Relaxed structures from a DFT study of Ta on Si's site in Si (Fd-3m)

They can include metastable forms and reference structures, such as a clean host or a free molecule. Learned potentials proposed many of the starting structures, and made any amorphous part.

A periodic cell (Si53Ta, charge -1, net moment 2 μB), relaxed in HSE06:
54
Lattice="8.1665 -8.1665 0 8.1665 0 8.1665 0 -8.1665 8.1665" pbc="T T T"
Si 4.765 -3.402 2.02
Si 7.407 -6.041 2.128
Si 2.122 -0.764 2.13
Si 8.846 -10.231 3.426
Si 6.104 -7.483 3.424
Si 3.403 -4.763 3.401
Si 7.487 -8.844 4.753
Si 4.755 -6.133 4.762
Si 10.209 -6.125 4.753
Si 2.032 -3.413 4.765
Si 7.499 -3.391 4.762
Si 4.773 -0.668 4.76
Si 8.854 -12.923 6.117
Si 6.128 -10.205 6.125
Si 11.569 -10.206 6.117
Si 3.411 -7.474 6.116
Si 8.847 -7.485 6.122
Si 6.127 -4.763 6.117
Si 2.093 -6.073 7.422
Si 7.435 -0.732 7.416
Si 7.488 -11.573 7.475
Si 4.758 -8.843 7.474
Si 10.21 -8.846 7.479
Si 7.486 -6.123 7.48
Si 12.937 -6.126 7.474
Si 4.765 -3.401 7.469
Si 10.208 -3.397 7.475
Si 6.115 -12.92 8.843
Si 11.584 -12.915 8.816
Si 3.413 -10.218 8.842
Si 8.847 -10.212 8.846
Si 14.277 -10.222 8.817
Si 6.119 -7.485 8.846
Si 11.576 -7.485 8.846
Si 8.848 -4.757 8.847
Ta 8.843 -15.658 8.914
Si 10.216 -11.576 10.193
Si 7.488 -8.844 10.201
Si 12.943 -8.849 10.193
Si 4.754 -6.118 10.193
Si 10.208 -6.125 10.2
Si 7.482 -3.391 10.193
Si 11.589 -15.65 11.588
Si 8.852 -12.908 11.59
Si 14.293 -12.931 11.559
Si 6.125 -10.207 11.567
Si 11.57 -10.204 11.559
Si 8.848 -7.485 11.575
Si 12.932 -11.567 12.918
Si 10.215 -8.848 12.927
Si 7.483 -6.119 12.927
Si 14.283 -15.659 14.281
Si 11.568 -12.932 14.291
Si 8.844 -10.214 14.282

A periodic cell (Si53Ta, charge +1), relaxed in DD-RSH-CAM:
54
Lattice="8.1665 -8.1665 0 8.1665 0 8.1665 0 -8.1665 8.1665" pbc="T T T"
Ta 8.405 -7.927 1.201
Si 7.442 -5.848 2.096
Si 4.763 -3.403 2.058
Si 2.317 -0.728 2.095
Si 8.882 -10.191 3.38
Si 6.142 -7.447 3.38
Si 3.394 -4.771 3.408
Si 7.522 -8.809 4.725
Si 4.723 -6.125 4.794
Si 10.223 -6.112 4.765
Si 2.04 -3.444 4.796
Si 7.474 -3.39 4.77
Si 4.776 -0.691 4.769
Si 6.15 -10.181 6.079
Si 11.564 -10.21 6.121
Si 8.864 -7.469 6.123
Si 6.122 -4.769 6.122
Si 8.848 -13.01 6.201
Si 3.321 -7.479 6.2
Si 7.477 -0.691 7.276
Si 7.511 -11.536 7.441
Si 4.795 -8.82 7.44
Si 10.217 -8.84 7.471
Si 7.493 -6.117 7.471
Si 12.925 -6.12 7.463
Si 4.72 -3.445 7.467
Si 10.216 -3.411 7.463
Si 1.775 -6.385 7.699
Si 11.481 -13.017 8.806
Si 6.079 -12.851 8.773
Si 3.483 -10.253 8.773
Si 8.857 -10.196 8.839
Si 14.301 -10.2 8.784
Si 6.136 -7.476 8.839
Si 11.575 -7.474 8.833
Si 8.859 -4.759 8.833
Si 10.249 -11.547 10.167
Si 7.498 -8.834 10.189
Si 12.965 -8.824 10.163
Si 4.784 -6.086 10.167
Si 10.213 -6.12 10.192
Si 7.508 -3.37 10.163
Si 14.314 -12.899 11.539
Si 11.602 -10.184 11.54
Si 11.662 -15.585 11.619
Si 8.918 -12.837 11.622
Si 6.141 -10.192 11.559
Si 8.854 -7.478 11.56
Si 12.952 -11.547 12.895
Si 10.24 -8.826 12.898
Si 7.504 -6.094 12.897
Si 14.266 -15.603 14.228
Si 8.901 -10.234 14.228
Si 11.594 -12.908 14.27

A periodic cell (Si53Ta, net moment 1 μB), relaxed in DD-RSH-CAM:
54
Lattice="8.1665 -8.1665 0 8.1665 0 8.1665 0 -8.1665 8.1665" pbc="T T T"
Si 4.761 -3.398 2.028
Si 7.366 -5.962 2.139
Si 2.164 -0.828 2.15
Si 6.116 -7.49 3.428
Si 3.407 -4.77 3.4
Si 8.844 -10.257 3.452
Si 7.501 -8.842 4.763
Si 4.763 -6.126 4.767
Si 10.2 -6.124 4.764
Si 2.046 -3.433 4.784
Si 7.488 -3.379 4.771
Si 4.765 -0.676 4.761
Si 8.838 -12.938 6.117
Si 6.128 -10.204 6.114
Si 11.571 -10.208 6.127
Si 3.41 -7.49 6.105
Si 8.85 -7.483 6.137
Si 6.13 -4.761 6.125
Si 2.037 -6.14 7.42
Si 7.47 -0.686 7.377
Si 7.499 -11.556 7.464
Si 4.773 -8.835 7.464
Si 10.214 -8.847 7.483
Si 7.484 -6.122 7.483
Si 12.921 -6.13 7.466
Si 4.765 -3.404 7.477
Si 10.197 -3.41 7.467
Si 6.094 -12.895 8.798
Si 11.555 -12.94 8.821
Si 3.427 -10.232 8.801
Si 8.848 -10.205 8.848
Si 14.307 -10.2 8.822
Si 6.121 -7.484 8.847
Si 11.575 -7.486 8.847
Si 8.849 -4.765 8.848
Ta 8.815 -15.68 9.032
Si 10.216 -11.568 10.19
Si 7.486 -8.842 10.199
Si 12.953 -8.84 10.188
Si 4.751 -6.123 10.19
Si 10.211 -6.127 10.199
Si 7.49 -3.396 10.192
Si 14.285 -12.926 11.55
Si 11.584 -10.204 11.548
Si 11.584 -15.638 11.594
Si 8.863 -12.884 11.607
Si 6.124 -10.2 11.565
Si 8.848 -7.485 11.566
Si 12.933 -11.566 12.913
Si 10.223 -8.849 12.902
Si 7.479 -6.116 12.904
Si 14.276 -15.636 14.261
Si 11.568 -12.927 14.283
Si 8.865 -10.209 14.267

A periodic cell (Si53Ta, charge -1, net moment 2 μB), relaxed in DD-RSH-CAM:
54
Lattice="8.1665 -8.1665 0 8.1665 0 8.1665 0 -8.1665 8.1665" pbc="T T T"
Si 4.765 -3.402 2.018
Si 7.404 -6.037 2.13
Si 2.126 -0.768 2.131
Si 8.844 -10.231 3.427
Si 6.104 -7.485 3.424
Si 3.404 -4.762 3.401
Si 7.488 -8.844 4.754
Si 4.755 -6.134 4.762
Si 10.208 -6.125 4.754
Si 2.031 -3.414 4.765
Si 7.5 -3.39 4.762
Si 4.774 -0.667 4.76
Si 8.854 -12.924 6.118
Si 6.127 -10.204 6.124
Si 11.569 -10.206 6.116
Si 3.41 -7.474 6.117
Si 8.847 -7.485 6.124
Si 6.127 -4.763 6.116
Si 2.088 -6.078 7.424
Si 7.439 -0.728 7.417
Si 7.489 -11.572 7.473
Si 4.759 -8.842 7.472
Si 10.21 -8.847 7.48
Si 7.485 -6.122 7.48
Si 12.936 -6.127 7.473
Si 4.765 -3.401 7.467
Si 10.207 -3.399 7.474
Si 6.114 -12.919 8.839
Si 11.583 -12.916 8.813
Si 3.414 -10.219 8.839
Si 8.848 -10.212 8.847
Si 14.278 -10.221 8.815
Si 6.119 -7.485 8.847
Si 11.575 -7.485 8.847
Si 8.847 -4.758 8.848
Ta 8.842 -15.659 8.924
Si 10.217 -11.577 10.191
Si 7.488 -8.844 10.201
Si 12.944 -8.849 10.192
Si 4.754 -6.117 10.191
Si 10.208 -6.125 10.201
Si 7.481 -3.391 10.192
Si 11.589 -15.648 11.588
Si 8.854 -12.908 11.59
Si 14.293 -12.931 11.559
Si 6.125 -10.208 11.567
Si 11.57 -10.204 11.558
Si 8.848 -7.485 11.576
Si 12.932 -11.567 12.918
Si 10.216 -8.848 12.926
Si 7.483 -6.119 12.926
Si 14.284 -15.658 14.282
Si 11.568 -12.932 14.291
Si 8.845 -10.214 14.282
